Relaxed structures: HfZrS4

Sheets with different numbers of (100) layers were taken from layered HfZrS4, stacked as in the bulk. Indices refer to the conventional cell of the ordered crystal (C2/m). On the hexagonal axes of the simpler crystal in which Zr and Hf aren't told apart, (100) is of the type {0001}. Each sheet stands free in vacuum, and its atoms and in-plane lattice relaxed.

HfZrS4 (C2/m), relaxed in rev-vdW-DF2 (Quantum ESPRESSO):
{"group": "C2/m", "cell": {"a": 13.254, "b": 3.639, "c": 12.604, "beta": 118.4}, "sites": [["Hf", "4i", 0.2497, 0.5, 0.8754], ["S", "4i", 0.1242, 0.5, 0.4785], ["S", "4i", 0.1249, 0, 0.7311], ["S", "4i", 0.125, 0, 0.2271], ["S", "4i", 0.1257, 0.5, 0.9797], ["Zr", "4i", 0.2498, 0, 0.6255]]}

A sheet of HfZrS4 (C2/m), 1 layer, relaxed in rev-vdW-DF2 (Quantum ESPRESSO):
12
Lattice="3.6471 0 0 0 12.6172 0 0 0 15.9325" pbc="T T F"
S 0 2.077 6.518
S 1.824 5.251 6.504
S 0 8.438 6.509
S 1.824 11.571 6.522
Zr 1.824 3.145 7.974
Zr 0 6.316 7.958
Hf 1.824 9.471 7.959
Hf 0 12.608 7.973
S 1.824 1.024 9.423
S 0 4.211 9.428
S 1.824 7.384 9.414
S 0 10.508 9.41

A sheet of HfZrS4 (C2/m), 2 layers, relaxed in rev-vdW-DF2 (Quantum ESPRESSO):
24
Lattice="3.6446 0 0 0 12.6081 0 0 0 21.7488" pbc="T T F"
S 0 2.076 6.499
S 1.822 5.25 6.488
S 0 8.433 6.496
S 1.822 11.563 6.507
Zr 0 6.313 7.947
Hf 1.822 9.465 7.948
Zr 1.822 3.145 7.956
Hf 0 12.601 7.957
S 1.822 1.026 9.41
S 0 4.207 9.416
S 1.822 7.38 9.405
S 0 10.504 9.4
S 0 2.095 12.333
S 1.822 5.276 12.338
S 0 8.406 12.349
S 1.822 11.53 12.343
Zr 1.822 3.157 13.793
Hf 0 6.309 13.792
Hf 1.822 9.445 13.801
Zr 0 12.597 13.802
S 0 4.225 15.249
S 1.822 7.347 15.242
S 1.822 1.051 15.26
S 0 10.477 15.253
